Relaxed structures: In2AlN3

The outermost plane of In on both faces of a (100) film of In2AlN3 was replaced by Sc, Ga or Sb. The film has 24 atoms in its cell. They relaxed, at the in-plane lattice that an earlier step gave it.

A (100) film of In2AlN3, about 10 Å thick (on the ordered crystal's own axes), relaxed in PBE (VASP):
24
Lattice="5.924 0 0 0 5.5004 0 0 0 21.4788" pbc="T T F"
N 1.873 2.104 6.563
N 4.051 4.854 6.563
In 2.057 0.026 6.657
In 3.867 2.777 6.657
N 5.148 1.832 8.143
Al 0.945 2.667 8.109
N 0.776 4.583 8.143
Al 4.979 5.417 8.109
N 1.876 2.109 9.711
N 4.048 4.859 9.711
In 3.994 2.659 9.846
In 1.93 5.409 9.846
In 1.032 2.659 11.633
In 4.892 5.409 11.633
N 4.838 2.109 11.768
N 1.086 4.859 11.768
N 2.186 1.832 13.336
N 3.738 4.583 13.336
Al 3.907 2.667 13.37
Al 2.017 5.417 13.37
In 5.019 0.026 14.822
In 0.905 2.777 14.822
N 4.835 2.104 14.915
N 1.089 4.854 14.915

A (100) film of In2AlN3, about 10 Å thick (on the ordered crystal's own axes), with Sc for the outermost In, relaxed in PBE (VASP):
24
Lattice="5.924 0 0 0 5.5004 0 0 0 21.3522" pbc="T T F"
Sc 3.922 2.708 6.547
Sc 2.002 5.458 6.547
N 2.034 2.005 6.65
N 3.89 4.755 6.65
N 5.132 1.881 8.039
N 0.792 4.631 8.039
Al 0.963 2.687 8.076
Al 4.961 5.437 8.076
N 1.872 2.159 9.679
N 4.052 4.91 9.679
In 3.989 2.707 9.755
In 1.935 5.458 9.755
In 1.027 2.707 11.597
In 4.896 5.458 11.597
N 4.834 2.159 11.673
N 1.09 4.91 11.673
N 2.17 1.881 13.313
Al 3.925 2.687 13.276
N 3.754 4.631 13.313
Al 1.999 5.437 13.276
N 4.996 2.005 14.702
N 0.928 4.755 14.702
Sc 0.96 2.708 14.805
Sc 4.964 5.458 14.805

A (100) film of In2AlN3, about 10 Å thick (on the ordered crystal's own axes), with Ga for the outermost In, relaxed in PBE (VASP):
24
Lattice="5.924 0 0 0 5.5004 0 0 0 21.3522" pbc="T T F"
N 2.076 1.901 6.713
N 3.848 4.652 6.713
Ga 2.191 0.037 6.829
Ga 3.733 2.787 6.829
N 5.09 1.896 7.956
Al 0.938 2.683 8.005
N 0.834 4.646 7.956
Al 4.986 5.434 8.005
N 1.826 2.171 9.665
N 4.098 4.922 9.665
In 3.972 2.707 9.764
In 1.952 5.458 9.764
In 1.01 2.707 11.588
In 4.914 5.458 11.588
N 4.788 2.171 11.687
N 1.136 4.922 11.687
Al 3.9 2.683 13.347
Al 2.024 5.434 13.347
N 2.128 1.896 13.397
N 3.796 4.646 13.397
Ga 5.153 0.037 14.523
Ga 0.771 2.787 14.523
N 5.038 1.901 14.639
N 0.886 4.652 14.639

A (100) film of In2AlN3, about 10 Å thick (on the ordered crystal's own axes), with Sb for the outermost In, relaxed in PBE (VASP):
24
Lattice="5.924 0 0 0 5.5004 0 0 0 21.3522" pbc="T T F"
Sb 4.022 2.655 6.256
Sb 1.902 5.405 6.256
N 2.155 1.912 6.822
N 3.769 4.662 6.822
N 5.128 1.915 7.986
N 0.796 4.665 7.986
Al 0.989 2.7 8.095
Al 4.935 5.45 8.095
In 1.965 0.007 9.705
N 1.835 2.207 9.72
In 3.959 2.757 9.705
N 4.089 4.958 9.72
In 4.927 0.007 11.647
N 4.797 2.207 11.632
In 0.997 2.757 11.647
N 1.127 4.958 11.632
Al 3.951 2.7 13.257
Al 1.973 5.45 13.257
N 2.166 1.915 13.366
N 3.758 4.665 13.366
N 5.117 1.912 14.531
N 0.807 4.662 14.531
Sb 1.06 2.655 15.096
Sb 4.864 5.405 15.096
